Relaxed structures: KScO2

In KScO2, every Sc atom was replaced by Al, Ga or Y. Each began in the structure of KScO2, and the atoms and the lattice relaxed within its symmetry.

KScO2 (P63/mmc), relaxed in r2SCAN+D3(BJ)-ATM (our DFT code):
{"group": "P6_3/mmc", "cell": {"a": 3.202, "c": 12.165}, "sites": [["K", "2c", "1/3", "2/3", 0.25], ["O", "4f", "1/3", "2/3", 0.5894], ["Sc", "2a", 0, 0, 0]]}

KScO2 (P63/mmc), relaxed in SCAN+rVV10 (VASP):
{"group": "P6_3/mmc", "cell": {"a": 3.205, "c": 12.174}, "sites": [["K", "2c", "1/3", "2/3", 0.25], ["O", "4f", "1/3", "2/3", 0.5895], ["Sc", "2a", 0, 0, 0]]}

KAlO2 (P63/mmc), relaxed in LDA (our DFT code):
{"group": "P6_3/mmc", "cell": {"a": 2.902, "c": 11.724}, "sites": [["Al", "2a", 0, 0, 0], ["K", "2c", "1/3", "2/3", 0.25], ["O", "4f", "1/3", "2/3", 0.5836]]}

KAlO2 (P63/mmc), relaxed in r2SCAN+D3(BJ)-ATM (our DFT code):
{"group": "P6_3/mmc", "cell": {"a": 2.925, "c": 11.914}, "sites": [["Al", "2a", 0, 0, 0], ["K", "2c", "1/3", "2/3", 0.25], ["O", "4f", "1/3", "2/3", 0.5826]]}

KAlO2 (P63/mmc), relaxed in SCAN+rVV10 (VASP):
{"group": "P6_3/mmc", "cell": {"a": 2.923, "c": 11.913}, "sites": [["Al", "2a", 0, 0, 0], ["K", "2c", "1/3", "2/3", 0.25], ["O", "4f", "1/3", "2/3", 0.5824]]}

KGaO2 (P63/mmc), relaxed in r2SCAN (our DFT code):
{"group": "P6_3/mmc", "cell": {"a": 3.044, "c": 12.0}, "sites": [["Ga", "2a", 0, 0, 0], ["K", "2c", "1/3", "2/3", 0.25], ["O", "4f", "1/3", "2/3", 0.586]]}

KGaO2 (P63/mmc), relaxed in PBEsol (VASP):
{"group": "P6_3/mmc", "cell": {"a": 3.057, "c": 11.941}, "sites": [["Ga", "2a", 0, 0, 0], ["K", "2c", "1/3", "2/3", 0.25], ["O", "4f", "1/3", "2/3", 0.5868]]}

KGaO2 (P63/mmc), relaxed in LDA (our DFT code):
{"group": "P6_3/mmc", "cell": {"a": 3.012, "c": 11.75}, "sites": [["Ga", "2a", 0, 0, 0], ["K", "2c", "1/3", "2/3", 0.25], ["O", "4f", "1/3", "2/3", 0.5873]]}

KGaO2 (P63/mmc), relaxed in r2SCAN+D3(BJ)-ATM (our DFT code):
{"group": "P6_3/mmc", "cell": {"a": 3.036, "c": 11.965}, "sites": [["Ga", "2a", 0, 0, 0], ["K", "2c", "1/3", "2/3", 0.25], ["O", "4f", "1/3", "2/3", 0.5862]]}

KGaO2 (P63/mmc), relaxed in SCAN+rVV10 (VASP):
{"group": "P6_3/mmc", "cell": {"a": 3.039, "c": 11.958}, "sites": [["Ga", "2a", 0, 0, 0], ["K", "2c", "1/3", "2/3", 0.25], ["O", "4f", "1/3", "2/3", 0.5863]]}

KYO2 (P63/mmc), relaxed in LDA (our DFT code):
{"group": "P6_3/mmc", "cell": {"a": 3.397, "c": 12.114}, "sites": [["K", "2c", "1/3", "2/3", 0.25], ["O", "4f", "1/3", "2/3", 0.5942], ["Y", "2a", 0, 0, 0]]}

KYO2 (P63/mmc), relaxed in r2SCAN+D3(BJ)-ATM (our DFT code):
{"group": "P6_3/mmc", "cell": {"a": 3.442, "c": 12.369}, "sites": [["K", "2c", "1/3", "2/3", 0.25], ["O", "4f", "1/3", "2/3", 0.5934], ["Y", "2a", 0, 0, 0]]}

KYO2 (P63/mmc), relaxed in SCAN+rVV10 (VASP):
{"group": "P6_3/mmc", "cell": {"a": 3.441, "c": 12.346}, "sites": [["K", "2c", "1/3", "2/3", 0.25], ["O", "4f", "1/3", "2/3", 0.5935], ["Y", "2a", 0, 0, 0]]}

KGaO2 (P63/mmc), held on the lattice of KScO2, relaxed in r2SCAN (our DFT code):
{"group": "P6_3/mmc", "cell": {"a": 3.211, "c": 12.21}, "sites": [["Ga", "2a", 0, 0, 0], ["K", "2c", "1/3", "2/3", 0.25], ["O", "4f", "1/3", "2/3", 0.5828]]}

KGaO2 (P63/mmc), held on the lattice of KScO2, relaxed in PBEsol (VASP):
{"group": "P6_3/mmc", "cell": {"a": 3.203, "c": 12.135}, "sites": [["Ga", "2a", 0, 0, 0], ["K", "2c", "1/3", "2/3", 0.25], ["O", "4f", "1/3", "2/3", 0.5839]]}

KGaO2 (P63/mmc), held on the lattice of KScO2, relaxed in LDA (our DFT code):
{"group": "P6_3/mmc", "cell": {"a": 3.158, "c": 11.931}, "sites": [["Ga", "2a", 0, 0, 0], ["K", "2c", "1/3", "2/3", 0.25], ["O", "4f", "1/3", "2/3", 0.5844]]}

KGaO2 (P63/mmc), held on the lattice of KScO2, relaxed in r2SCAN+D3(BJ)-ATM (our DFT code):
{"group": "P6_3/mmc", "cell": {"a": 3.202, "c": 12.165}, "sites": [["Ga", "2a", 0, 0, 0], ["K", "2c", "1/3", "2/3", 0.25], ["O", "4f", "1/3", "2/3", 0.5831]]}

KGaO2 (P63/mmc), held on the lattice of KScO2, relaxed in SCAN+rVV10 (VASP):
{"group": "P6_3/mmc", "cell": {"a": 3.205, "c": 12.174}, "sites": [["Ga", "2a", 0, 0, 0], ["K", "2c", "1/3", "2/3", 0.25], ["O", "4f", "1/3", "2/3", 0.5831]]}
